Computed properties of IrCuGa4 (P4/mmm)

IrCuGa4 was built from IrCuIn4 (P4/mmm) by replacing In by Ga.

How was it computed?
r2SCAN: meta-GGA DFT (our DFT code), gave the structure
HSE06: hybrid DFT (our DFT code), relaxed for itself

Computing times, on virtual CPUs of a shared AMD EPYC server
Method | k-points | One run
r2SCAN (our DFT code) | 8×8×6 | 40 s on 1 CPU
r2SCAN+rVV10 (VASP) | 8×8×6 | not given
OFR2 (VASP) | 8×8×6 | not given
HSE06 (our DFT code) | 7×7×5 | 36 s on 4 CPUs
One run is the wall time to compute the 6-atom cell from scratch, at fixed geometry with those k-points, plus any analysis of its bands, orbitals and charges, which differs between methods.

The plasma energy is the unscreened one, from the bands' slopes on the Fermi surface, which was sampled on a fine grid of its own, and not on the k-mesh. It is not the plasmon's energy, which is shifted by transitions between bands. Among metals that have been measured, Drude fits to optical data mostly come within 10% of such values for simple and noble metals. They are up to about 40% lower for transition metals and their compounds, and lower still for strongly correlated ones. The mean over directions is a root mean square. Spin-orbit coupling can matter with Ir: in tests on metals with 5d elements, it lowered the plasma energy by 5% typically and 17% at most. The product ρλ of resistivity and mean free path follows from the Fermi surface alone, which was sampled on a fine grid of its own, and not on the k-mesh. It assumes one mean free path λ for all electrons, and gives neither ρ nor λ by itself. The smaller it is, the less resistivity a thin film's or wire's surfaces add. As a guide to real films it is rough: among metals that have been measured, fits to resistivity against thickness match it for some, and are larger for most, at times tenfold. The mean over directions is a harmonic one. Spin-orbit coupling can matter with Ir: in tests on W and Pt, it raised ρλ by 10 to 25%. HSE06 tends to make a metal's bands too wide and its moments too large, so a GGA is often nearer to measurement.

Where are the atoms?
{"space_group": "P4/mmm (No. 123)", "abc_angstrom": [4.137, 4.137, 5.772], "angles": [90, 90, 90], "sites": [["Cu", "1d", 0.5, 0.5, 0.5], ["Ga", "4i", 0, 0.5, 0.2549], ["Ir", "1a", 0, 0, 0]]}

What is known of its stability?
At 0 K, PBEsol in the program VASP finds no imaginary vibration at the zone centre.

What does the calculation predict?
Formation energy (eV/atom): r2SCAN gives −0.258, HSE06 gives −0.280
Volume per atom (Å³): r2SCAN gives 16.47, HSE06 gives 16.65
Drude plasma energy (mean over directions), in eV: r2SCAN gives 7.24
Resistivity times mean free path, ρλ (mean over directions), in 10⁻¹⁶ Ω m²: r2SCAN gives 8.9

It has no band gap in r2SCAN, and the states at the Fermi level are mainly Ga p and Ir d. It has none in HSE06 either. BLYP in the program VASP disagrees on the volume per atom, giving 18.49 Å³.